Relaxed structures: ScW5

In ScW5, a fraction x of the Sc atoms was replaced by Y. Every composition used one cell of 12 atoms with 2 of these sites, and the atoms and the lattice relaxed.

ScW5 (P2/m), relaxed in r2SCAN (our DFT code):
{"group": "P2/m", "cell": {"a": 4.49, "b": 4.525, "c": 5.333, "beta": 114.81}, "sites": [["Sc", "1a", 0, 0, 0], ["W", "1e", 0.5, 0.5, 0], ["W", "2m", 0.3251, 0, 0.6498], ["W", "2n", 0.1714, 0.5, 0.3431]]}

ScW5 (P2/m), relaxed in PBEsol (our DFT code):
{"group": "P2/m", "cell": {"a": 4.464, "b": 4.498, "c": 5.299, "beta": 114.84}, "sites": [["Sc", "1a", 0, 0, 0], ["W", "1e", 0.5, 0.5, 0], ["W", "2m", 0.3258, 0, 0.6514], ["W", "2n", 0.1709, 0.5, 0.3419]]}

ScW5 (P2/m), relaxed in GAM (VASP):
{"group": "P2/m", "cell": {"a": 4.511, "b": 4.532, "c": 5.325, "beta": 115.02}, "sites": [["Sc", "1a", 0, 0, 0], ["W", "1e", 0.5, 0.5, 0], ["W", "2m", 0.3275, 0, 0.6549], ["W", "2n", 0.1707, 0.5, 0.3414]]}

ScW5 (P2/m), relaxed in r2SCAN+SOC (our DFT code):
{"group": "P2/m", "cell": {"a": 4.496, "b": 4.524, "c": 5.338, "beta": 114.89}, "sites": [["Sc", "1a", 0, 0, 0], ["W", "1e", 0.5, 0.5, 0], ["W", "2m", 0.325, 0, 0.65], ["W", "2n", 0.1714, 0.5, 0.3429]]}

ScW5 (P2/m), relaxed in HSE06 (our DFT code):
{"group": "P2/m", "cell": {"a": 4.484, "b": 4.516, "c": 5.332, "beta": 114.83}, "sites": [["Sc", "1a", 0, 0, 0], ["W", "1e", 0.5, 0.5, 0], ["W", "2m", 0.3246, 0, 0.6488], ["W", "2n", 0.1718, 0.5, 0.3439]]}

YScW10 (C2/m), relaxed in PBEsol (our DFT code):
{"group": "C2/m", "cell": {"a": 8.975, "b": 9.058, "c": 5.354, "beta": 114.76}, "sites": [["Sc", "2b", 0, 0.5, 0], ["W", "4e", 0.25, 0.25, 0], ["W", "4i", 0.1603, 0.5, 0.647], ["W", "4i", 0.1647, 0, 0.6524], ["W", "8j", 0.0863, 0.252, 0.3452], ["Y", "2a", 0, 0, 0]]}

YScW10 (C2/m), relaxed in GAM (VASP):
{"group": "C2/m", "cell": {"a": 9.076, "b": 9.121, "c": 5.378, "beta": 114.96}, "sites": [["Sc", "2b", 0, 0.5, 0], ["W", "4e", 0.25, 0.25, 0], ["W", "4i", 0.1611, 0.5, 0.6514], ["W", "4i", 0.1656, 0, 0.6551], ["W", "8j", 0.0862, 0.252, 0.3447], ["Y", "2a", 0, 0, 0]]}

YScW10 (C2/m), relaxed in r2SCAN+SOC (our DFT code):
{"group": "C2/m", "cell": {"a": 9.033, "b": 9.119, "c": 5.397, "beta": 114.73}, "sites": [["Sc", "2b", 0, 0.5, 0], ["W", "4e", 0.25, 0.25, 0], ["W", "4i", 0.1596, 0.5, 0.645], ["W", "4i", 0.1644, 0, 0.6506], ["W", "8j", 0.0866, 0.2522, 0.3463], ["Y", "2a", 0, 0, 0]]}

YScW10 (C2/m), relaxed in HSE06 (our DFT code):
{"group": "C2/m", "cell": {"a": 9.007, "b": 9.091, "c": 5.389, "beta": 114.71}, "sites": [["Sc", "2b", 0, 0.5, 0], ["W", "4e", 0.25, 0.25, 0], ["W", "4i", 0.1595, 0.5, 0.644], ["W", "4i", 0.164, 0, 0.6502], ["W", "8j", 0.0868, 0.2519, 0.347], ["Y", "2a", 0, 0, 0]]}

YW5 (P2/m), relaxed in r2SCAN (our DFT code):
{"group": "P2/m", "cell": {"a": 4.53, "b": 4.59, "c": 5.461, "beta": 114.5}, "sites": [["W", "1e", 0.5, 0.5, 0], ["W", "2m", 0.3224, 0, 0.6447], ["W", "2n", 0.1752, 0.5, 0.3502], ["Y", "1a", 0, 0, 0]]}

YW5 (started in P2/m), relaxed in PBEsol (our DFT code):
{"group": "Cmmm", "cell": {"a": 4.506, "b": 9.856, "c": 4.559}, "sites": [["W", "2c", 0, 0.5, 0.5], ["W", "4i", 0, 0.3234, 0], ["W", "4j", 0, 0.1744, 0.5], ["Y", "2a", 0, 0, 0]]}

YW5 (P2/m), relaxed in GAM (VASP):
{"group": "P2/m", "cell": {"a": 4.563, "b": 4.59, "c": 5.435, "beta": 114.8}, "sites": [["W", "1e", 0.5, 0.5, 0], ["W", "2m", 0.3255, 0, 0.6508], ["W", "2n", 0.174, 0.5, 0.3483], ["Y", "1a", 0, 0, 0]]}

YW5 (started in P2/m), relaxed in HSE06 (our DFT code):
{"group": "Cmmm", "cell": {"a": 4.518, "b": 9.916, "c": 4.583}, "sites": [["W", "2c", 0, 0.5, 0.5], ["W", "4i", 0, 0.3222, 0], ["W", "4j", 0, 0.1751, 0.5], ["Y", "2a", 0, 0, 0]]}
